Relaxed structures: KMgYH6

In KMgYH6, every Y atom was replaced by Sc, La or Bi. Each began in the structure of KMgYH6, and the atoms and the lattice relaxed within its symmetry.

KMgYH6 (P3m1), unstable to distortion according to a learned potential, relaxed in PBEsol (VASP):
{"group": "P3m1", "cell": {"a": 5.287, "c": 3.855}, "sites": [["H", "3d", 0.1978, 0.3956, 0.2345], ["H", "3d", 0.3294, 0.1647, 0.7468], ["K", "1c", "2/3", "1/3", 0.2587], ["Mg", "1a", 0, 0, 0.0557], ["Y", "1b", "1/3", "2/3", 0.7416]]}

KMgScH6 (P-6m2), unstable to distortion according to a learned potential, relaxed in PBEsol (VASP):
{"group": "P-6m2", "cell": {"a": 5.611, "c": 3.219}, "sites": [["H", "3j", 0.2092, 0.4183, 0], ["H", "3k", 0.2849, 0.1425, 0.5], ["K", "1e", "2/3", "1/3", 0], ["Mg", "1a", 0, 0, 0], ["Sc", "1d", "1/3", "2/3", 0.5]]}

KMgLaH6 (P3m1), unstable to distortion according to a learned potential, relaxed in PBEsol (VASP):
{"group": "P3m1", "cell": {"a": 5.35, "c": 4.118}, "sites": [["H", "3d", 0.1928, 0.3857, 0.2295], ["H", "3d", 0.3306, 0.1653, 0.7559], ["K", "1c", "2/3", "1/3", 0.2652], ["La", "1b", "1/3", "2/3", 0.7346], ["Mg", "1a", 0, 0, 0.0443]]}

KMgBiH6 (P3m1), relaxed in PBEsol (VASP):
{"group": "P3m1", "cell": {"a": 6.0, "c": 4.242}, "sites": [["Bi", "1b", "1/3", "2/3", 0.5768], ["H", "3d", 0.1919, 0.3838, 0.3045], ["H", "3d", 0.3457, 0.1728, 0.8003], ["K", "1c", "2/3", "1/3", 0.2747], ["Mg", "1a", 0, 0, 0.8339]]}

KMgLaH6 (P3m1), held on the lattice of KMgYH6, relaxed in r2SCAN (VASP):
{"group": "P3m1", "cell": {"a": 5.34, "c": 3.889}, "sites": [["H", "3d", 0.1892, 0.3784, 0.2334], ["H", "3d", 0.3257, 0.1628, 0.7521], ["K", "1c", "2/3", "1/3", 0.2619], ["La", "1b", "1/3", "2/3", 0.7318], ["Mg", "1a", 0, 0, 0.0497]]}

KMgLaH6 (P3m1), held on the lattice of KMgYH6, relaxed in PBEsol (VASP):
{"group": "P3m1", "cell": {"a": 5.287, "c": 3.855}, "sites": [["H", "3d", 0.1924, 0.3848, 0.235], ["H", "3d", 0.3243, 0.1622, 0.747], ["K", "1c", "2/3", "1/3", 0.2583], ["La", "1b", "1/3", "2/3", 0.7322], ["Mg", "1a", 0, 0, 0.0637]]}
